Relaxed structures: Si3GeO8

In Si3GeO8, a fraction x of the Si atoms was replaced by Hf. Every composition used one cell of 12 atoms with 3 of these sites, and the atoms and the lattice relaxed.

HfSi2GeO8 (P-1), relaxed in PBEsol (Quantum ESPRESSO):
{"group": "P-1", "cell": {"a": 4.414, "b": 5.207, "c": 5.21, "alpha": 67.87, "beta": 88.33, "gamma": 88.61}, "sites": [["Ge", "1a", 0, 0, 0], ["Hf", "1e", 0.5, 0.5, 0], ["O", "2i", 0.1517, 0.3637, 0.8351], ["O", "2i", 0.219, 0.8298, 0.352], ["O", "2i", 0.2898, 0.3179, 0.3789], ["O", "2i", 0.3094, 0.8808, 0.82], ["Si", "1f", 0.5, 0, 0.5], ["Si", "1g", 0, 0.5, 0.5]]}

Hf2SiGeO8 (P-1), relaxed in PBEsol (Quantum ESPRESSO):
{"group": "P-1", "cell": {"a": 4.589, "b": 5.373, "c": 5.396, "alpha": 68.79, "beta": 89.75, "gamma": 89.53}, "sites": [["Ge", "1a", 0, 0, 0], ["Hf", "1f", 0.5, 0, 0.5], ["Hf", "1g", 0, 0.5, 0.5], ["O", "2i", 0.1617, 0.8757, 0.3357], ["O", "2i", 0.2244, 0.3331, 0.8613], ["O", "2i", 0.2946, 0.8168, 0.8705], ["O", "2i", 0.3322, 0.3805, 0.3137], ["Si", "1e", 0.5, 0.5, 0]]}
